Relaxed structures: In2FeCo9N3

In In2FeCo9N3, every In atom was replaced by Cr or Ni. Each began in the structure of In2FeCo9N3, and the atoms and the lattice relaxed within its symmetry.

In2FeCo9N3 (P-3m1), spin-polarized, relaxed in MS-B86bl (VASP):
{"group": "P-3m1", "cell": {"a": 5.369, "c": 6.552}, "sites": [["Co", "3e", 0, 0.5, 0], ["Co", "6i", 0.1619, 0.3239, 0.6777], ["Fe", "1a", 0, 0, 0], ["In", "2d", "1/3", "2/3", 0.3395], ["N", "1b", 0, 0, 0.5], ["N", "2d", "1/3", "2/3", 0.8336]]}

Cr2FeCo9N3 (P-3m1), spin-polarized, relaxed in PBEsol (VASP):
{"group": "P-3m1", "cell": {"a": 5.229, "c": 6.394}, "sites": [["Co", "3e", 0, 0.5, 0], ["Co", "6i", 0.1641, 0.3283, 0.672], ["Cr", "2d", "1/3", "2/3", 0.3355], ["Fe", "1a", 0, 0, 0], ["N", "1b", 0, 0, 0.5], ["N", "2d", "1/3", "2/3", 0.8318]]}

Cr2FeCo9N3 (P-3m1), spin-polarized, relaxed in MS-B86bl (VASP):
{"group": "P-3m1", "cell": {"a": 5.285, "c": 6.482}, "sites": [["Co", "3e", 0, 0.5, 0], ["Co", "6i", 0.164, 0.328, 0.672], ["Cr", "2d", "1/3", "2/3", 0.3356], ["Fe", "1a", 0, 0, 0], ["N", "1b", 0, 0, 0.5], ["N", "2d", "1/3", "2/3", 0.832]]}

FeNi2Co9N3 (P-3m1), spin-polarized, relaxed in PBEsol (VASP):
{"group": "P-3m1", "cell": {"a": 5.194, "c": 6.361}, "sites": [["Co", "3e", 0, 0.5, 0], ["Co", "6i", 0.1646, 0.3292, 0.6705], ["Fe", "1a", 0, 0, 0], ["N", "1b", 0, 0, 0.5], ["N", "2d", "1/3", "2/3", 0.8312], ["Ni", "2d", "1/3", "2/3", 0.331]]}
